Relaxed structures from a DFT study of interstitial Na in Si2ON2 (Cmc21)

They can include metastable forms and reference structures, such as a clean host or a free molecule. Learned potentials proposed many of the starting structures, and made any amorphous part.

A periodic cell (N32NaO16Si32, charge -1), relaxed in r2SCAN:
81
Lattice="8.8846 -5.5009 0 -8.8846 -5.5009 0 0 -5.5009 -9.712" pbc="T T T"
O -0.012 -15.42 -9.6
O 4.461 -12.692 -9.497
O -4.397 -12.312 -9.285
N 2.465 -14.47 -8.967
N -2.436 -14.4 -8.961
N -6.888 -11.751 -9.011
N -1.884 -11.724 -9.032
N 1.994 -11.711 -8.954
N 6.928 -11.677 -9.007
N -2.418 -8.951 -9.008
N 2.367 -8.904 -8.869
Si -1.547 -11.847 -7.353
Si 1.624 -6.369 -7.35
Si 1.609 -11.862 -7.283
Si -5.999 -9.115 -7.305
Si -2.832 -9.089 -7.34
Si 2.87 -9.093 -7.277
Si 6.042 -9.074 -7.321
Si -1.537 -6.327 -7.344
O 0.026 -12.17 -7.07
O -4.408 -9.405 -7.115
O 4.465 -9.411 -7.084
O 0.03 -6.657 -7.097
N -2.477 -13.068 -6.56
N -1.907 -10.329 -6.589
N 6.99 -10.315 -6.568
N -2.473 -7.566 -6.597
N 2.516 -13.112 -6.53
N -6.898 -10.362 -6.539
N 1.985 -10.361 -6.521
N 2.516 -7.59 -6.516
Si -1.57 -10.16 -4.903
Si 1.584 -10.206 -4.869
Si 2.885 -7.451 -4.862
Si -2.842 -7.427 -4.919
Si 6.041 -7.431 -4.898
Si -1.508 -4.689 -4.901
Si -5.983 -7.468 -4.846
Si 1.683 -4.678 -4.848
O -4.409 -7.057 -4.666
O 0.011 -9.875 -4.641
O 4.467 -7.168 -4.606
O 0.07 -4.346 -4.574
N -2.486 -8.924 -4.173
N -1.888 -6.198 -4.161
N -1.959 -11.671 -4.148
N 1.949 -11.713 -4.125
N -6.293 -8.962 -4.069
N 2.497 -8.958 -4.115
N 6.455 -8.938 -4.139
N 1.996 -6.202 -4.104
Si -3.155 -9.067 -2.52
Si -1.558 -6.368 -2.475
Si -7.296 -6.324 -2.45
Si 7.246 -6.264 -2.469
Si -2.876 -3.593 -2.483
Si 2.865 -9.099 -2.448
Si 1.657 -6.308 -2.429
Si 3.336 -3.564 -2.295
Na 0.215 -3.417 -2.315
O -0.04 -12.095 -2.237
O 4.448 -9.421 -2.241
O 0.049 -6.55 -2.205
N -2.126 -10.302 -1.714
N 1.956 -10.328 -1.701
N -6.429 -7.579 -1.735
N -2.545 -7.564 -1.749
N 2.509 -7.6 -1.682
N 6.415 -7.59 -1.721
N -1.922 -4.818 -1.749
N 2.158 -4.837 -1.676
O 4.209 -3.352 -0.785
Si -2.963 -7.449 -0.064
Si -1.541 -4.725 -0.062
Si 7.27 -4.653 -0.068
Si 3.087 -2.07 -0.089
Si 2.874 -7.475 -0.008
Si -7.3 -4.755 -0.019
Si 1.678 -4.696 -0.013
O 0.058 -4.39 -0.011
Si -2.842 -1.946 -0.039

A periodic cell (N32NaO16Si32, charge -3), relaxed in r2SCAN:
81
Lattice="8.8846 -5.5009 0 -8.8846 -5.5009 0 0 -5.5009 -9.712" pbc="T T T"
Si 2.891 -12.952 -9.675
Si -7.31 -10.21 -9.667
O 0.04 -9.933 -9.641
O -0.021 -15.36 -9.531
O 4.492 -12.684 -9.483
O -4.461 -12.239 -9.185
N -1.932 -11.802 -9.08
N 6.989 -11.713 -9.051
N -2.438 -9.001 -9.054
N -2.505 -14.463 -8.978
N -6.939 -11.718 -8.967
N 2.481 -14.443 -8.908
N 2.025 -11.7 -8.89
N 2.383 -8.916 -8.843
Si -1.559 -11.901 -7.417
Si -2.811 -9.122 -7.376
Si -1.499 -6.345 -7.383
Si 6.014 -9.112 -7.336
Si 1.648 -6.345 -7.311
Si 1.627 -11.899 -7.214
Si -5.993 -9.056 -7.222
Si 2.846 -9.108 -7.246
O 0.017 -12.192 -7.101
O -4.39 -9.363 -7.094
O 0.06 -6.607 -7.06
O 4.442 -9.419 -7.043
N -2.33 -7.638 -6.661
N -2.474 -13.113 -6.575
N -1.918 -10.388 -6.631
N 6.964 -10.357 -6.589
N -6.858 -10.366 -6.508
N 1.958 -10.362 -6.481
N 2.496 -7.6 -6.487
N -6.388 -7.613 -6.415
O -4.306 -6.812 -5.146
Si -2.811 -7.408 -5.013
Si -1.592 -10.187 -4.95
Si 6.027 -7.463 -4.919
Si -1.526 -4.724 -4.92
Si 1.577 -10.227 -4.825
Si 2.86 -7.459 -4.832
Si 1.659 -4.7 -4.836
O -0.016 -9.905 -4.639
Si -5.763 -7.438 -4.597
O 4.455 -7.206 -4.621
O 0.041 -4.362 -4.619
N -2.526 -8.929 -4.272
N -1.991 -11.688 -4.172
N 6.434 -8.972 -4.156
N -1.844 -6.236 -4.179
N -6.37 -8.988 -4.077
N 2.463 -8.951 -4.073
N 1.982 -6.217 -4.077
N 1.989 -11.679 -4.044
Si -3.185 -9.091 -2.622
Si -5.419 -8.682 -2.53
Si -1.532 -6.416 -2.486
Si 7.229 -6.269 -2.49
Si -2.871 -3.627 -2.492
Si 2.855 -9.094 -2.41
Si -7.322 -6.298 -2.395
Si 1.686 -6.271 -2.374
O -0.067 -12.089 -2.285
Na 0.305 -3.418 -2.319
O 4.445 -9.444 -2.24
O 0.069 -6.592 -2.205
N -2.508 -7.611 -1.788
N -1.9 -4.846 -1.773
N -2.062 -10.3 -1.744
N 6.407 -7.611 -1.747
N 1.93 -10.296 -1.637
N -6.612 -7.585 -1.606
N 2.532 -7.595 -1.641
N 2.145 -4.832 -1.627
O -4.597 -8.578 -0.786
Si -3.164 -7.569 -0.16
Si -1.547 -4.802 -0.071
Si 7.276 -4.654 -0.097
Si -2.821 -1.975 -0.058
Si 1.683 -4.703 -0.008
Si 3.013 -2.026 -0.039

A periodic cell (N32NaO16Si32, atomic moments summing to 0.4 μB), relaxed in r2SCAN:
81
Lattice="8.8846 -5.5009 0 -8.8846 -5.5009 0 0 -5.5009 -9.712" pbc="T T T"
O 0.034 -9.824 -9.607
O 0.019 -15.366 -9.466
O -4.414 -12.609 -9.46
O 4.473 -12.628 -9.494
N -2.458 -14.44 -8.956
N 2.505 -14.419 -8.977
N -6.901 -11.669 -8.967
N -1.916 -11.69 -8.969
N 1.976 -11.663 -8.986
N 6.965 -11.686 -8.98
N -2.465 -8.943 -8.974
N 2.514 -8.924 -8.963
Si -1.556 -11.839 -7.292
Si 1.594 -11.816 -7.311
Si -6.007 -9.067 -7.305
Si -2.85 -9.09 -7.299
Si 2.897 -9.08 -7.298
Si 6.045 -9.098 -7.295
Si -1.542 -6.346 -7.307
Si 1.603 -6.326 -7.3
O 0.022 -12.145 -7.067
O -4.431 -9.392 -7.072
O 0.033 -6.665 -7.07
O 4.469 -9.415 -7.048
N 2.496 -13.065 -6.554
N -6.936 -10.31 -6.551
N -2.464 -13.091 -6.536
N -1.942 -10.338 -6.54
N 1.956 -10.311 -6.545
N 6.973 -10.34 -6.535
N -2.445 -7.594 -6.544
N 2.537 -7.563 -6.547
Si -1.577 -10.17 -4.862
Si 1.579 -10.175 -4.872
Si -5.983 -7.417 -4.884
Si -2.87 -7.449 -4.875
Si 2.894 -7.427 -4.874
Si 6.045 -7.438 -4.868
Si -1.559 -4.715 -4.865
Si 1.618 -4.667 -4.873
O -4.422 -7.007 -4.755
O 0.004 -9.855 -4.623
O 4.472 -7.132 -4.611
O 0.022 -4.366 -4.555
N -1.922 -11.697 -4.12
N 1.974 -11.681 -4.114
N -2.553 -8.968 -4.115
N 6.429 -8.95 -4.102
N -6.347 -8.929 -4.122
N 2.5 -8.93 -4.119
N -1.927 -6.22 -4.11
N 1.982 -6.179 -4.128
Si 1.618 -6.285 -2.45
Si 3.17 -3.539 -2.461
Si -3.028 -9.089 -2.426
Si 2.861 -9.058 -2.446
Si -1.566 -6.37 -2.437
Si -7.252 -6.315 -2.438
Si 7.326 -6.284 -2.446
Si -2.886 -3.585 -2.442
Na 0.078 -3.438 -2.355
O 0.033 -12.18 -2.231
O 4.435 -9.396 -2.191
O 0.031 -6.595 -2.204
N -1.882 -10.278 -1.72
N 1.945 -10.3 -1.688
N -6.372 -7.576 -1.668
N -2.483 -7.591 -1.668
N 6.454 -7.588 -1.69
N 2.516 -7.546 -1.694
N -1.925 -4.821 -1.703
N 1.975 -4.747 -1.749
O 4.495 -4.268 -1.743
Si 1.639 -4.659 -0.057
Si -2.844 -7.44 -0.003
Si 2.893 -7.415 -0.022
Si -7.296 -4.666 -0.009
Si -1.557 -4.689 -0.013
Si 7.331 -4.669 -0.038
Si -2.836 -1.928 -0.017
Si 2.895 -1.916 -0.007

A periodic cell (N32NaO16Si32, charge -4, atomic moments summing to 0.4 μB), relaxed in r2SCAN:
81
Lattice="8.8846 -5.5009 0 -8.8846 -5.5009 0 0 -5.5009 -9.712" pbc="T T T"
Si 2.889 -12.941 -9.706
Si -7.233 -10.257 -9.69
O 4.484 -12.626 -9.496
O 0.077 -15.412 -9.441
O -0.025 -9.898 -9.449
O -4.425 -12.221 -9.196
N 2.545 -14.463 -8.956
N -6.89 -11.778 -9.019
N -1.936 -11.801 -9.025
N 7.002 -11.726 -8.989
N -2.507 -9.003 -9.024
N -2.321 -14.443 -8.878
N 1.975 -11.719 -8.924
N 2.373 -8.944 -8.891
Si -1.591 -11.893 -7.365
Si 1.669 -6.368 -7.366
Si 1.577 -11.857 -7.265
Si -6.012 -9.055 -7.257
Si -2.837 -9.119 -7.336
Si 2.866 -9.109 -7.298
Si 6.059 -9.127 -7.292
Si -1.486 -6.376 -7.329
O -0.012 -12.151 -7.06
O 4.464 -9.425 -7.097
O 0.086 -6.642 -7.068
O -4.418 -9.327 -7.043
N -6.879 -10.372 -6.557
N -1.988 -10.399 -6.576
N -2.306 -7.666 -6.606
N -2.463 -13.125 -6.512
N 2.448 -13.085 -6.516
N 1.933 -10.327 -6.524
N 2.543 -7.598 -6.521
N -1.92 -4.888 -6.532
O -4.347 -6.734 -5.341
Si -2.905 -7.41 -4.982
Si 1.501 -10.154 -4.875
Si -1.659 -10.135 -4.894
Si 2.885 -7.455 -4.856
Si 6.062 -7.446 -4.857
Si -1.55 -4.75 -4.869
Si 1.656 -4.725 -4.87
Si -5.851 -7.321 -4.804
O -0.073 -9.763 -4.686
O 4.477 -7.207 -4.598
O 0.032 -4.434 -4.608
N -6.406 -8.938 -4.22
N -2.632 -8.919 -4.213
N -1.941 -11.673 -4.116
N 1.856 -11.636 -4.143
N 6.476 -8.956 -4.101
N 2.477 -8.95 -4.104
N -1.961 -6.229 -4.127
N 1.979 -6.234 -4.105
Si -5.357 -8.324 -2.912
Si -3.31 -9.165 -2.467
Si -1.582 -6.472 -2.457
Si 2.875 -9.084 -2.438
Si -7.275 -6.292 -2.448
Si 1.589 -6.325 -2.404
Si 7.291 -6.257 -2.426
Si -2.833 -3.627 -2.442
Na 0.328 -3.401 -2.45
O 0.007 -6.799 -2.313
O 0.001 -12.157 -2.239
O 4.469 -9.43 -2.243
N -1.916 -10.296 -1.659
N 1.95 -10.294 -1.678
N -2.542 -7.63 -1.724
N 2.537 -7.593 -1.671
N 6.446 -7.61 -1.7
N -6.404 -7.535 -1.699
N -1.866 -4.867 -1.729
N 1.843 -4.896 -1.637
O 4.486 -3.209 -0.55
Si -3.113 -7.615 -0.081
Si 3.147 -2.128 -0.087
Si -1.578 -4.8 -0.012
Si 1.584 -4.718 -0.023
Si 7.376 -4.671 -0.021
Si -2.826 -1.956 -0.021

A periodic cell (N64NaO32Si64, charge +1), relaxed in r2SCAN:
161
Lattice="-8.8846 0 9.712 8.8846 0 9.712 -8.8846 11.0019 0" pbc="T T T"
N -6.38 7.56 0.753
Si -2.866 1.919 2.433
Si -1.592 4.681 2.435
Si -6.011 7.418 2.427
Si -7.313 10.166 2.433
O -4.438 7.089 2.672
O -8.885 9.844 2.67
N -1.936 0.681 3.179
N 1.936 0.682 3.178
N -2.5 3.434 3.184
N -6.941 6.181 3.184
N -6.381 8.93 3.179
Si -1.571 0.828 4.857
Si 1.571 0.828 4.857
Si -6.018 3.574 4.852
Si -2.875 3.578 4.863
Si -7.314 6.333 4.854
Si -1.572 6.33 4.86
Si -11.757 9.079 4.853
Si -6.012 9.08 4.853
O 0 1.158 5.1
O -4.447 3.905 5.104
O -8.884 6.654 5.111
O -4.442 9.406 5.102
N -6.389 2.066 5.611
N -2.505 2.066 5.609
N 2.505 2.066 5.608
N -6.957 4.812 5.609
N -1.943 4.818 5.607
N -6.381 7.568 5.606
N -2.5 7.569 5.607
N -10.826 10.318 5.605
N -6.944 10.318 5.605
Si -6.011 1.916 7.277
Si -2.865 1.92 7.285
Si 2.865 1.921 7.285
Si -7.301 4.682 7.276
Si -1.569 4.673 7.282
Si 1.569 4.673 7.282
Si -11.763 7.428 7.276
Si -6.006 7.429 7.275
Si -2.868 7.417 7.281
Si -10.455 10.171 7.279
Si -7.314 10.171 7.279
Si -1.572 10.163 7.277
O -4.442 1.609 7.537
O 4.443 1.61 7.537
O 0 4.344 7.524
O -4.44 7.091 7.528
O -8.884 9.841 7.526
O -8.884 4.344 7.6
N -6.934 0.674 8.036
N -1.942 0.677 8.035
N 1.942 0.678 8.035
N -2.493 3.431 8.036
N 2.493 3.431 8.036
N -10.835 6.184 8.034
N -6.934 6.185 8.034
N -1.94 6.181 8.037
N 1.94 6.181 8.037
N -11.385 8.931 8.035
N -6.383 8.932 8.035
N -2.499 8.927 8.036
N -6.403 3.425 8.051
Si -7.29 0.795 9.705
Si -1.569 0.822 9.708
Si 1.57 0.822 9.708
Si 7.29 0.795 9.705
Si -5.963 3.578 9.707
Si -2.837 3.574 9.711
Si 2.837 3.575 9.711
Si 5.964 3.578 9.707
Si -10.471 6.34 9.705
Si -7.298 6.34 9.704
Si -1.567 6.328 9.71
Si 1.567 6.328 9.71
Si -14.896 9.065 9.708
Si -11.756 9.084 9.707
Si -6.012 9.084 9.707
Si -2.873 9.064 9.708
Na -8.884 3.426 9.822
O -8.885 1.164 9.925
O -8.884 6.6 9.949
O 0 1.149 9.955
O -4.413 3.908 9.964
O 4.414 3.908 9.963
O 0 6.669 9.956
O -13.328 9.404 9.957
O -4.441 9.404 9.957
N -6.416 2.082 10.465
N -2.493 2.063 10.464
N 2.493 2.063 10.464
N 6.417 2.082 10.466
N -10.83 4.804 10.451
N -6.939 4.804 10.451
N -1.922 4.815 10.468
N 1.922 4.816 10.468
N -11.384 7.57 10.465
N -6.385 7.57 10.465
N -2.505 7.56 10.465
N -15.828 10.307 10.467
N -10.826 10.316 10.464
N -6.943 10.316 10.464
N -1.941 10.307 10.467
Si -6.018 1.919 12.144
Si -2.867 1.92 12.136
Si 2.867 1.92 12.136
Si -7.292 4.681 12.147
Si -1.568 4.671 12.144
Si 1.568 4.671 12.144
Si -11.755 7.429 12.14
Si -6.014 7.429 12.14
Si -2.873 7.417 12.139
Si -10.456 10.172 12.138
Si -7.314 10.173 12.138
Si -1.572 10.165 12.145
O -8.884 4.312 12.271
O -4.446 1.598 12.363
O 4.446 1.599 12.363
O 0 4.342 12.403
O -4.447 7.089 12.384
O -8.885 9.846 12.385
N -1.945 0.679 12.894
N 1.944 0.68 12.893
N -6.384 3.434 12.896
N -2.501 3.43 12.892
N 2.502 3.431 12.892
N -10.817 6.187 12.89
N -6.952 6.187 12.89
N -1.944 6.181 12.896
N -11.385 8.933 12.893
N -6.385 8.933 12.893
N -2.504 8.93 12.891
Si -1.57 0.824 14.565
Si 1.57 0.824 14.565
Si -6.009 3.578 14.575
Si -2.867 3.574 14.564
Si -7.312 6.33 14.572
Si -1.57 6.332 14.566
Si -11.757 9.079 14.566
Si -6.012 9.08 14.566
O 0 1.153 14.816
O -4.437 3.905 14.816
O -8.885 6.651 14.808
O -4.442 9.405 14.814
N -2.496 2.066 15.324
N -6.942 4.818 15.32
N -1.928 4.812 15.321
N -6.385 7.569 15.319
N -2.504 7.567 15.318
N -10.827 10.317 15.32
N -6.942 10.317 15.32
Si -2.873 1.916 16.99
Si -1.583 4.682 16.988
Si -6.016 7.417 16.993
Si -7.312 10.163 16.989
O -4.445 7.091 17.241
O -8.884 9.852 17.245
N -1.95 0.674 17.748
N -6.385 8.928 17.748
N -2.481 3.425 17.763

A periodic cell (N64NaO32Si64, charge -1), relaxed in r2SCAN:
161
Lattice="-8.8846 0 9.712 8.8846 0 9.712 -8.8846 11.0019 0" pbc="T T T"
N -6.401 7.572 0.753
Si -2.877 1.949 2.443
Si -6.02 7.425 2.426
Si -7.322 10.177 2.427
Si -1.606 4.637 2.463
O -4.442 7.12 2.66
O -8.891 9.845 2.672
N -1.945 0.69 3.183
N 1.927 0.681 3.198
N -2.513 3.422 3.203
N -6.932 6.184 3.178
N -6.387 8.942 3.177
Si -6.02 9.097 4.848
Si 1.541 0.839 4.869
Si -1.615 0.872 4.863
Si -5.602 3.597 4.916
Si -3.282 3.597 4.915
Si -7.268 6.286 4.856
Si -1.617 6.286 4.856
Si -11.748 9.086 4.858
O -0.025 1.172 5.117
O -8.852 6.597 5.119
O -4.442 9.418 5.097
N -6.294 2.058 5.6
N -2.591 2.058 5.6
N 2.488 2.072 5.617
N -6.801 4.817 5.604
N -2.085 4.817 5.604
N -6.399 7.591 5.604
N -2.486 7.591 5.604
N -10.832 10.329 5.605
N -6.952 10.33 5.615
O -4.443 3.723 6.279
Si -7.285 4.652 7.237
Si -1.6 4.651 7.236
Si -5.955 1.94 7.273
Si -2.93 1.94 7.273
Si 2.864 1.934 7.291
Si 1.568 4.682 7.279
Si -11.75 7.429 7.281
Si -6.044 7.471 7.268
Si -2.841 7.471 7.268
Si -10.473 10.197 7.279
Si -7.334 10.195 7.286
O 4.442 1.617 7.527
O -8.868 4.388 7.476
O -0.017 4.388 7.476
O -4.442 7.19 7.503
O -8.9 9.858 7.53
O -4.442 1.495 7.707
Na -4.44 5.044 7.929
N -6.944 0.703 8.03
N -1.941 0.703 8.031
N 1.94 0.692 8.044
N 2.481 3.44 8.044
N -10.83 6.186 8.042
N -6.856 6.156 8.046
N -2.029 6.156 8.046
N 1.944 6.186 8.042
N -11.389 8.941 8.035
N -6.416 8.95 8.048
N -2.469 8.95 8.048
N -6.431 3.416 8.089
N -2.454 3.416 8.089
Si -7.314 0.822 9.7
Si -1.571 0.822 9.7
Si 1.576 0.837 9.723
Si 7.309 0.837 9.723
Si -6.051 3.538 9.75
Si -11.75 3.584 9.723
Si 2.865 3.584 9.723
Si -10.45 6.321 9.717
Si -7.294 6.318 9.712
Si -1.59 6.319 9.712
Si 1.565 6.321 9.717
Si -14.902 9.079 9.71
Si -11.752 9.079 9.71
Si -6.021 9.086 9.718
Si -2.863 9.086 9.718
Si -2.833 3.537 9.75
O -4.442 3.888 9.918
O 4.442 3.915 9.935
O -8.867 6.649 9.921
O -0.018 6.649 9.921
O -4.442 9.405 9.934
O -8.884 1.151 9.962
O -0.001 1.151 9.962
O -13.327 9.391 9.966
N -6.39 2.044 10.5
N -2.494 2.043 10.5
N 2.502 2.072 10.464
N 6.383 2.071 10.464
N -10.818 4.819 10.475
N -6.929 4.818 10.489
N -1.956 4.818 10.488
N 1.934 4.82 10.475
N -11.369 7.572 10.465
N -6.375 7.567 10.468
N -2.51 7.567 10.468
N -15.829 10.318 10.466
N -10.825 10.318 10.467
N -6.941 10.323 10.473
N -1.944 10.323 10.473
Si -11.749 7.424 12.138
Si -6.016 7.424 12.148
Si -2.869 7.424 12.148
Si -10.448 10.177 12.139
Si -6.019 1.914 12.17
Si -2.865 1.914 12.17
Si 2.877 1.949 12.155
Si 1.606 4.637 12.175
Si -7.327 4.676 12.158
Si -1.557 4.676 12.158
Si -7.305 10.19 12.152
Si -1.58 10.189 12.152
O 4.442 1.546 12.337
O -4.442 1.596 12.414
O -8.892 4.359 12.392
O 0.008 4.359 12.392
O -4.442 7.088 12.389
O -8.879 9.845 12.385
N -1.926 0.681 12.911
N 1.944 0.69 12.895
N -6.387 3.436 12.905
N -2.497 3.435 12.905
N 2.514 3.422 12.915
N -10.837 6.184 12.89
N -6.952 6.191 12.903
N -1.933 6.191 12.903
N -11.382 8.942 12.889
N -6.381 8.936 12.893
N -2.505 8.935 12.893
Si -1.54 0.839 14.581
Si 1.615 0.872 14.575
Si -6.016 3.579 14.577
Si -2.868 3.579 14.578
Si -7.337 6.329 14.575
Si -1.548 6.329 14.575
Si -11.749 9.097 14.56
Si -6.022 9.086 14.571
O 0.026 1.173 14.829
O -4.442 3.895 14.823
O -8.917 6.596 14.831
O -4.443 9.379 14.818
N -2.487 2.072 15.33
N -6.931 4.826 15.323
N -1.954 4.826 15.323
N -6.415 7.577 15.324
N -2.471 7.577 15.324
N -10.817 10.329 15.327
N -6.938 10.329 15.317
Si -2.864 1.934 17.003
Si -1.568 4.682 16.991
Si -6.02 7.429 16.993
Si -10.435 10.195 16.999
Si -7.296 10.197 16.991
O -4.443 7.102 17.221
O -8.87 9.858 17.243
N -6.38 8.941 17.747
N -1.94 0.692 17.757
N -2.481 3.44 17.756

A periodic cell (N64NaO32Si64, charge -3), relaxed in r2SCAN:
161
Lattice="-8.8846 0 9.712 8.8846 0 9.712 -8.8846 11.0019 0" pbc="T T T"
N -6.378 7.57 0.787
Si -2.879 1.911 2.413
Si -1.56 4.601 2.36
Si -5.949 7.407 2.439
Si -10.418 10.173 2.423
Si -7.27 10.154 2.438
O -4.38 7.063 2.68
O -8.848 9.826 2.678
N -1.925 0.675 3.169
N 1.973 0.655 3.184
N -2.552 3.416 3.158
N -6.915 6.187 3.197
N -6.319 8.925 3.192
Si -2.864 3.581 4.845
Si -11.763 9.101 4.847
Si -1.563 0.823 4.851
Si 1.607 0.802 4.854
Si -6.012 3.576 4.863
Si -7.302 6.326 4.864
Si -5.944 9.052 4.867
Si -1.146 6.217 4.955
O 0.024 1.094 5.095
O -4.45 3.877 5.112
O -8.887 6.651 5.104
O -4.351 9.261 5.121
N -2.509 2.039 5.585
N 2.527 2.028 5.607
N -6.4 2.079 5.62
N -6.946 4.818 5.618
N -1.931 4.753 5.586
N -2.257 7.512 5.639
N -6.4 7.566 5.619
N -10.802 10.303 5.607
N -6.877 10.3 5.608
O -0.143 5.903 6.617
Si -1.357 4.749 7.239
Si 1.311 4.841 7.194
Si -5.993 1.925 7.29
Si -2.844 1.965 7.275
Si 2.838 1.992 7.298
Si -7.293 4.673 7.305
Si -11.773 7.427 7.294
Si -5.993 7.425 7.286
Si -2.795 7.37 7.271
Si -10.446 10.177 7.283
Si -7.285 10.184 7.278
Si -1.553 10.153 7.286
O -4.41 7.152 7.426
O -4.423 1.583 7.506
O 4.418 1.587 7.538
O -8.882 4.352 7.513
O -8.866 9.842 7.5
O 0.015 3.97 7.827
N -6.923 0.687 8.043
N -1.935 0.68 8.029
N 1.931 0.699 8.028
N -6.369 3.43 8.045
N -2.491 3.458 8.005
N 2.497 3.509 7.978
N -10.813 6.192 8.012
N -11.375 8.932 8.04
N -6.363 8.945 8.033
N -2.46 8.906 8.045
N -2.09 6.102 8.15
N -6.91 6.184 8.052
N 1.986 6.195 8.099
Si 2.816 3.604 9.638
Si -7.293 0.822 9.714
Si -1.576 0.826 9.702
Si 1.567 0.84 9.699
Si 7.318 0.826 9.704
Si -6.014 3.59 9.741
Si -2.853 3.584 9.658
Si 5.966 3.575 9.694
Si -10.455 6.318 9.704
Si -1.59 6.298 9.734
Si 1.573 6.333 9.722
Si -14.891 9.069 9.725
Si -11.744 9.063 9.726
Si -5.992 9.093 9.703
Si -2.844 9.066 9.706
Si -7.278 6.293 9.753
O -8.875 1.127 9.936
O 4.397 3.854 9.948
O -8.872 6.624 9.93
O -4.414 9.423 9.939
O -0.006 1.121 9.972
O -4.426 3.88 9.965
O -0.012 6.65 9.983
O -13.315 9.391 9.971
N 6.377 2.058 10.444
N -10.959 4.854 10.421
N -6.344 7.587 10.444
N -6.363 2.048 10.46
N -2.491 2.066 10.455
N 2.459 2.097 10.45
N -6.935 4.798 10.479
N -1.939 4.793 10.505
N 1.935 4.826 10.487
N -11.352 7.569 10.47
N -2.489 7.57 10.493
N -15.807 10.316 10.48
N -10.831 10.317 10.465
N -6.915 10.339 10.455
N -1.916 10.31 10.465
O -8.993 3.924 11.782
Si -6.004 1.915 12.134
Si -2.861 1.9 12.119
Si 2.862 1.937 12.113
Si 1.588 4.679 12.147
Si -2.844 7.44 12.149
Si -6.02 7.466 12.136
Si -10.446 10.147 12.135
Si -7.288 10.197 12.133
Si -7.521 4.597 12.228
Si -1.564 4.649 12.153
Si -11.653 7.334 12.171
O 4.429 1.553 12.337
O -4.426 1.563 12.372
O 0.012 4.371 12.441
O -4.418 7.156 12.45
O -8.864 9.87 12.353
N -6.869 6.185 12.765
N -1.946 0.655 12.891
N 1.923 0.717 12.886
N -6.392 3.385 12.887
N -2.475 3.397 12.905
N 2.511 3.438 12.898
N -10.699 6.11 12.872
N -1.966 6.162 12.914
N -11.318 8.879 12.9
N -2.442 8.932 12.904
N -6.356 8.986 12.88
Si -7.898 5.769 14.127
Si -1.577 0.801 14.564
Si 1.568 0.842 14.567
Si -6.075 3.544 14.564
Si -2.872 3.534 14.566
Na -4.781 6.138 14.591
Si -1.567 6.32 14.575
Si -11.636 8.967 14.587
Si -6.037 9.057 14.592
O -4.434 9.472 14.744
O -0.013 1.178 14.798
O -4.451 3.893 14.763
N -2.52 2.034 15.324
N -6.905 4.822 15.307
N -1.97 4.808 15.321
N -2.552 7.548 15.303
N -6.363 7.628 15.349
N -10.799 10.297 15.323
N -6.939 10.353 15.322
Si -2.898 1.9 17.001
Si -1.576 4.665 17.002
Si -6.068 7.439 16.964
Si -7.286 10.176 16.996
O -4.451 7.086 17.224
O -8.864 9.874 17.257
N -1.953 0.667 17.745
N -2.519 3.422 17.73
N -6.376 8.952 17.783
